Relaxed structures: Ge5Si3

In Ge5Si3, one Ge atom in 20 (site 4 of 5) was replaced by In or Sb. All runs used one cell of 32 atoms, in which the atoms and the lattice relaxed.

Ge5Si3 (P3m1), relaxed in PBEsol (GPAW):
{"group": "P3m1", "cell": {"a": 3.945, "c": 12.922}, "sites": [["Ge", "1a", 0, 0, 0.0942], ["Ge", "1a", 0, 0, 0.5902], ["Ge", "1b", "1/3", "2/3", 0.3434], ["Ge", "1c", "2/3", "1/3", 0.656], ["Ge", "1c", "2/3", "1/3", 0.8473], ["Si", "1a", 0, 0, 0.4048], ["Si", "1a", 0, 0, 0.9083], ["Si", "1b", "1/3", "2/3", 0.1558]]}

In substituting for Ge (site 4 of 5) in Ge5Si3 (P3m1), 1 in 20, relaxed in PBEsol (GPAW):
{"group": "P3m1", "cell": {"a": 7.899, "c": 13.052}, "sites": [["Ge", "1a", 0, 0, 0.8583], ["Ge", "1b", "1/3", "2/3", 0.3392], ["Ge", "1c", "2/3", "1/3", 0.0926], ["Ge", "1c", "2/3", "1/3", 0.5903], ["Ge", "3d", 0.0013, 0.5007, 0.847], ["Ge", "3d", 0.0024, 0.5012, 0.6562], ["Ge", "3d", 0.1677, 0.3355, 0.0953], ["Ge", "3d", 0.1707, 0.3414, 0.5846], ["Ge", "3d", 0.3341, 0.167, 0.3424], ["In", "1a", 0, 0, 0.6636], ["Si", "1b", "1/3", "2/3", 0.1565], ["Si", "1c", "2/3", "1/3", 0.4056], ["Si", "1c", "2/3", "1/3", 0.9072], ["Si", "3d", 0.1673, 0.3347, 0.9117], ["Si", "3d", 0.1681, 0.3362, 0.4026], ["Si", "3d", 0.334, 0.167, 0.1557]]}

Sb substituting for Ge (site 4 of 5) in Ge5Si3 (P3m1), 1 in 20, relaxed in PBEsol (GPAW):
{"group": "P3m1", "cell": {"a": 7.959, "c": 12.926}, "sites": [["Ge", "1a", 0, 0, 0.8618], ["Ge", "1b", "1/3", "2/3", 0.3412], ["Ge", "1c", "2/3", "1/3", 0.0955], ["Ge", "1c", "2/3", "1/3", 0.5879], ["Ge", "3d", 0.1668, 0.3336, 0.0958], ["Ge", "3d", 0.1768, 0.3537, 0.5856], ["Ge", "3d", 0.3337, 0.1668, 0.3428], ["Ge", "3d", 0.5007, 0.0013, 0.8496], ["Ge", "3d", 0.5022, 0.0045, 0.6579], ["Sb", "1a", 0, 0, 0.6565], ["Si", "1b", "1/3", "2/3", 0.1541], ["Si", "1c", "2/3", "1/3", 0.4024], ["Si", "1c", "2/3", "1/3", 0.9097], ["Si", "3d", 0.1671, 0.3342, 0.4005], ["Si", "3d", 0.1688, 0.3376, 0.9101], ["Si", "3d", 0.333, 0.1665, 0.1547]]}
